Orthorhombic LiMn2AsO6 from first principles

The starting structure is that of NaBiTi2O6 (Cmm2), with Ti replaced by Mn, Na replaced by Li, and Bi replaced by As.

VASP relaxed the atoms and the lattice in PBE+U, with PBE PAW potentials (Li_sv, O, Mn_pv, As), a 520 eV cutoff, Gaussian smearing of 0.05 eV, U = 3.9 eV on Mn d and 4×4×6 k-points along the computed cell's own vectors. r2SCAN was run once at that geometry, with no U, from the same starting spins. The spins are collinear and spin–orbit coupling is left out, so no moment has an orbital part. An atom's moment is the part within a sphere round it, so the atoms' moments needn't add up to the cell's. In a test, such moments on V to Ni lay typically 0.2 to 0.4 μB from measured ordered moments. In a test, a search of spin orders like the one below ended with antiparallel spins for three in four known antiferromagnets, and with parallel ones for seven in eight ferromagnets.

Computing times, on virtual CPUs of a shared server
Method | k-points | Work | Runs | Total CPU time
PBE+U (VASP) | 4×4×6 | 1 cell of 10 atoms, relaxed | 8 | 39 min
r2SCAN (VASP) | 4×4×6 | 1 cell of 10 atoms, fixed geometry | 1 | 5.3 min
A total includes any relaxation, mostly from another method's geometry, and further runs for band edges, spin states, other properties or references, whose cells and meshes can differ.

A machine-learned potential finds that the relaxed structure, once disturbed, distorts and gains about 202 meV per atom or more. In a metal, r2SCAN tends to overstate moments. The PBE+U formation energy is against the pure elements, each relaxed by the same method but with no U on Mn. It includes the fitted corrections of Wang et al. (2021) that the Materials Project uses: −0.687 eV for each O and −1.668 eV for each Mn. In a test on known compounds, such values lay typically 0.05 eV per atom from measured enthalpies, and over 0.18 in one case of ten. It doesn't show whether the crystal is stable against other compounds.

The crystal is orthorhombic, Cmm2 (No. 35), with a = 7.474 Å, b = 7.551 Å, c = 3.922 Å. These and the sites are of the conventional cell, and the computed one has 10 atoms.

Element | Site | Position | Spin moment in PBE+U (μB) | Spin moment in r2SCAN (μB)
Li | 2a | 0, 0, 0.3990 | 0.00 | 0.00
O | 4c | 1/4, 1/4, 0.5485 | −0.12 | 0.09
O | 4e | 0, 0.3058, 0.0486 | −0.06 | −0.01
O | 4d | 0.2236, 0, 0.1124 | −0.14 | −0.04
Mn | 4c | 1/4, 1/4, 0.0079 | 3.25 | 2.84
As | 2b | 0, 1/2, 0.3461 | 0.03 | 0.04

Property | Method and value
Net spin moment of the 10-atom cell | PBE+U gives 6.00 μB, r2SCAN gives 6.00 μB
Formation energy | PBE+U gives −1.624 eV/atom
Volume | PBE+U gives 11.07 Å³ per atom

In PBE+U the state given has parallel spins, and no gap or one of under 0.1 eV. Its spins started with sizes of 5 μB on Mn. The crystal was first relaxed from a start with parallel spins, and two other patterns of signs were then tried at that geometry. The first state is the one given. The nearest other had antiparallel spins that cancel, and lay 28 meV per atom of Mn above it. An order that wasn't tried may lie lower. The relaxation kept the symmetry of the atoms and their starting spins. Any distortions of under 0.02 Å were then averaged out.